Relaxed structures: Ge4SSe2Te

One point defect at a time was put into Ge4SSe2Te: Se vacancy (site 2 of 2); Te vacancy; Ge-on-Te antisite. The perfect cell has 32 atoms. Its lattice was held, and the atoms relaxed.

Ge4SSe2Te (Pm), relaxed in r2SCAN+rVV10:
{"group": "Pm", "cell": {"a": 4.581, "b": 3.843, "c": 11.085, "beta": 90.36}, "sites": [["Ge", "1a", 0.0728, 0, 0.13], ["Ge", "1a", 0.3969, 0, 0.63], ["Ge", "1b", 0.6282, 0.5, 0.383], ["Ge", "1b", 0.8645, 0.5, 0.8714], ["S", "1a", 0.5283, 0, 0.8404], ["Se", "1a", 0.9947, 0, 0.3566], ["Se", "1b", 0.0265, 0.5, 0.6502], ["Te", "1b", 0.4881, 0.5, 0.1384]]}

A neutral Se vacancy (site 2 of 2) in Ge4SSe2Te (Pm), 32-atom cell, relaxed in r2SCAN+rVV10:
31
Lattice="9.1623 0 -0.0298 4.5812 -7.6855 -0.0149 -4.5468 0 -11.07" pbc="T T T"
Ge 0.677 -5.764 -9.694
Ge 0.625 -1.918 -9.615
Ge 5.206 -1.925 -9.63
Ge 4.903 -5.764 -9.395
S 2.223 -7.657 -9.3
S 6.599 -7.624 -9.301
S 2.223 -3.871 -9.3
S 6.599 -3.904 -9.301
Se 9.011 -5.764 -7.289
Ge 3.163 -7.335 -7.153
Ge 3.163 -4.193 -7.153
Se -0.123 -1.896 -7.194
Se 4.458 -1.947 -7.209
Ge 7.308 -3.842 -7.015
Ge 2.726 0 -7
Ge 6.33 -5.764 -4.27
Ge 1.718 -1.93 -4.268
Ge 6.299 -1.913 -4.283
Ge 1.732 -5.764 -4.213
Se 4.632 -7.671 -4.012
Se 4.632 -3.857 -4.012
Se 9.194 -3.843 -3.975
Se 4.613 0.001 -3.961
Te 6.932 -5.764 -1.57
Te 2.345 -1.923 -1.561
Te 6.926 -1.919 -1.575
Ge 4.244 -7.678 -1.492
Ge 8.833 -7.685 -1.454
Te 11.497 -5.764 -1.537
Ge 4.244 -3.85 -1.492
Ge 8.833 -3.844 -1.454

A neutral Se vacancy (site 2 of 2) in Ge4SSe2Te (Pm), 32-atom cell, relaxed in rVV10:
31
Lattice="9.1384 0 -0.0538 4.5692 -7.9536 -0.0269 -4.5068 0 -11.3223" pbc="T T T"
Ge 0.727 -5.965 -9.902
Ge 0.674 -1.967 -9.82
Ge 5.243 -2.009 -9.847
S 6.671 -7.891 -9.569
Ge 4.932 -5.965 -9.586
S 6.671 -4.039 -9.569
S 2.32 -7.922 -9.544
S 2.32 -4.009 -9.544
Se 9.087 -5.965 -7.452
Ge 3.167 -7.623 -7.309
Ge 3.167 -4.307 -7.309
Se 4.538 -2.033 -7.347
Se -0.031 -1.943 -7.32
Ge 7.334 -3.975 -7.221
Ge 2.765 -0.002 -7.194
Ge 6.278 -5.965 -4.391
Ge 1.697 -1.989 -4.366
Ge 6.266 -1.988 -4.393
Ge 1.725 -5.965 -4.319
Se 4.544 -7.939 -4.142
Se 4.544 -3.992 -4.142
Se 9.123 -3.977 -4.145
Se 4.554 0.001 -4.119
Ge 8.815 -7.952 -1.556
Te 6.878 -5.965 -1.627
Te 11.406 -5.965 -1.577
Ge 8.815 -3.978 -1.556
Te 2.29 -1.984 -1.574
Te 6.859 -1.993 -1.6
Ge 4.213 -7.946 -1.548
Ge 4.213 -3.984 -1.548

A neutral Te vacancy in Ge4SSe2Te (Pm), 32-atom cell, relaxed in r2SCAN+rVV10:
31
Lattice="9.1623 0 -0.0298 4.5812 -7.6855 -0.0149 -4.5468 0 -11.07" pbc="T T T"
Ge 0.643 -5.764 -9.68
Ge 5.19 -5.764 -9.661
Ge 0.622 -1.915 -9.656
Ge 5.203 -1.927 -9.67
S 6.75 -7.665 -9.372
S 6.75 -3.863 -9.372
S 2.181 -3.827 -9.338
S -2.4 -0.015 -9.323
Se 9.085 -5.764 -7.256
Se 4.45 -5.764 -7.228
Se -0.102 -1.919 -7.199
Se 4.48 -1.924 -7.214
Ge 7.375 -7.672 -7.042
Ge 7.375 -3.856 -7.042
Ge 2.748 -3.835 -7.001
Ge -1.833 -0.007 -6.986
Ge 6.266 -5.764 -4.34
Ge 1.77 -1.92 -4.186
Ge 6.351 -1.923 -4.201
Se 4.581 -7.674 -3.962
Se 4.581 -3.855 -3.962
Se 9.394 -7.616 -3.945
Ge 2.087 -5.764 -3.905
Se 9.394 -3.912 -3.945
Ge 3.89 -7.213 -1.593
Te 6.957 -5.764 -1.645
Ge 3.89 -4.315 -1.593
Ge 8.906 -3.831 -1.473
Te 2.385 -1.989 -1.518
Te 6.966 -1.854 -1.533
Ge 4.325 -0.012 -1.459

A neutral Te vacancy in Ge4SSe2Te (Pm), 32-atom cell, relaxed in rVV10:
31
Lattice="9.1384 0 -0.0538 4.5692 -7.9536 -0.0269 -4.5068 0 -11.3223" pbc="T T T"
Ge 0.685 -5.965 -9.897
Ge 5.259 -5.965 -9.905
Ge 0.674 -1.978 -9.868
Ge 5.243 -1.999 -9.895
S 6.848 -7.931 -9.645
S 2.264 -3.959 -9.623
S 6.848 -3.999 -9.645
S -2.305 -0.018 -9.596
Se 4.527 -5.965 -7.405
Se 9.182 -5.965 -7.409
Se 4.569 -1.994 -7.356
Se 0 -1.983 -7.329
Ge 7.42 -7.94 -7.25
Ge 2.777 -3.973 -7.225
Ge 7.42 -3.991 -7.25
Ge -1.792 -0.003 -7.199
Ge 6.208 -5.965 -4.453
Ge 1.733 -1.997 -4.28
Ge 6.303 -1.98 -4.307
Se 4.487 -7.941 -4.068
Se 9.289 -7.887 -4.079
Se 4.487 -3.99 -4.068
Se 9.289 -4.043 -4.079
Ge 2.041 -5.965 -3.964
Te 6.86 -5.965 -1.687
Ge 3.838 -7.494 -1.618
Ge 3.838 -4.436 -1.618
Te 6.887 -1.931 -1.559
Ge 8.857 -7.952 -1.539
Ge 8.857 -3.978 -1.539
Te 2.318 -2.046 -1.533

A neutral Ge-on-Te antisite in Ge4SSe2Te (Pm), 32-atom cell, relaxed in r2SCAN+rVV10:
32
Lattice="9.1623 0 -0.0298 4.5812 -7.6855 -0.0149 -4.5468 0 -11.07" pbc="T T T"
Ge 0.668 -5.764 -9.712
Ge 0.627 -1.958 -9.671
Ge 5.208 -1.885 -9.686
Ge 5.169 -5.764 -9.624
S 6.731 -7.668 -9.374
S 6.731 -3.86 -9.374
S 2.196 -3.838 -9.306
S -2.385 -0.005 -9.291
Se 9.04 -5.764 -7.29
Se 4.473 -5.764 -7.182
Se -0.105 -1.929 -7.205
Se 4.476 -1.913 -7.22
Ge 7.347 -7.678 -7.05
Ge 2.771 -3.837 -6.969
Ge 7.347 -3.85 -7.05
Ge -1.81 -0.005 -6.954
Ge 1.701 -5.764 -4.365
Ge 6.259 -5.764 -4.212
Ge 6.33 -2.02 -4.201
Ge 1.749 -1.823 -4.186
Se 9.252 -3.802 -4.066
Se 4.671 -0.041 -4.051
Se 4.59 -7.643 -3.813
Se 4.59 -3.885 -3.813
Ge 11.511 -5.764 -1.926
Ge 9.024 -7.58 -1.598
Ge 9.024 -3.949 -1.598
Te 7.043 -5.764 -1.546
Te 7.015 -2.017 -1.496
Te 2.434 -1.826 -1.481
Ge 4.025 -7.565 -1.27
Ge 4.025 -3.964 -1.27

A neutral Ge-on-Te antisite in Ge4SSe2Te (Pm), 32-atom cell, relaxed in rVV10:
32
Lattice="9.1384 0 -0.0538 4.5692 -7.9536 -0.0269 -4.5068 0 -11.3223" pbc="T T T"
Ge 0.757 -5.965 -9.936
Ge 5.213 -5.965 -9.862
Ge 0.692 -2.036 -9.889
Ge 5.261 -1.94 -9.916
S 6.809 -7.939 -9.665
S 6.809 -3.991 -9.665
S 2.319 -3.975 -9.576
S -2.25 -0.002 -9.549
Se 9.117 -5.965 -7.468
Se 4.574 -1.973 -7.361
Ge 7.378 -7.945 -7.277
Se 4.572 -5.965 -7.339
Ge 7.378 -3.985 -7.277
Se 0.005 -2.004 -7.334
Ge 2.823 -3.965 -7.177
Ge -1.746 -0.011 -7.15
Ge 1.645 -5.965 -4.503
Ge 6.181 -5.965 -4.343
Ge 6.26 -2.094 -4.312
Ge 1.691 -1.883 -4.285
Se 9.145 -3.927 -4.186
Se 4.575 -0.049 -4.159
Se 4.48 -7.899 -3.9
Se 4.48 -4.031 -3.9
Ge 11.491 -5.965 -2.009
Ge 8.951 -7.846 -1.649
Te 6.935 -5.965 -1.609
Ge 8.951 -4.084 -1.649
Te 6.928 -2.086 -1.53
Te 2.359 -1.891 -1.504
Ge 13.139 -7.849 -1.303
Ge 4.001 -4.082 -1.249
